Relaxed structures: AgCuSn

A uniaxial stress strained AgCuSn along [110]. Positive strain is tensile. Indices refer to the conventional cell of the ordered crystal (I4/mmm). On the tetragonal axes of the simpler crystal in which Ag and Sn aren't told apart, [110] is of the type <100>. The atoms and the rest of the lattice relaxed, so that the only stress is the imposed one.

AgCuSn (I4/mmm), -2.4% uniaxial strain along [110], relaxed in PBE (VASP):
{"group": "Fmmm", "cell": {"a": 5.834, "b": 6.034, "c": 12.873}, "sites": [["Ag", "8i", 0, 0, 0.1339], ["Cu", "8e", 0.25, 0.25, 0], ["Sn", "8i", 0, 0, 0.3554]]}

AgCuSn (I4/mmm), -1.2% uniaxial strain along [110], relaxed in PBE (VASP):
{"group": "Fmmm", "cell": {"a": 5.906, "b": 6.004, "c": 12.827}, "sites": [["Ag", "8i", 0, 0, 0.1335], ["Cu", "8e", 0.25, 0.25, 0], ["Sn", "8i", 0, 0, 0.3555]]}

AgCuSn (I4/mmm), +1.2% uniaxial strain along [110], relaxed in PBE (VASP):
{"group": "Fmmm", "cell": {"a": 5.955, "b": 6.049, "c": 12.74}, "sites": [["Ag", "8i", 0, 0, 0.1327], ["Cu", "8e", 0.25, 0.25, 0], ["Sn", "8i", 0, 0, 0.3562]]}

AgCuSn (I4/mmm), +2.4% uniaxial strain along [110], relaxed in PBE (VASP):
{"group": "Fmmm", "cell": {"a": 5.932, "b": 6.121, "c": 12.7}, "sites": [["Ag", "8i", 0, 0, 0.1323], ["Cu", "8e", 0.25, 0.25, 0], ["Sn", "8i", 0, 0, 0.3567]]}

AgCuSn (I4/mmm), +2.4% uniaxial strain along [110], other dimensions held, relaxed in PBE (VASP):
{"group": "Fmmm", "cell": {"a": 5.978, "b": 6.121, "c": 12.783}, "sites": [["Ag", "8i", 0, 0, 0.1321], ["Cu", "8e", 0.25, 0.25, 0], ["Sn", "8i", 0, 0, 0.3571]]}
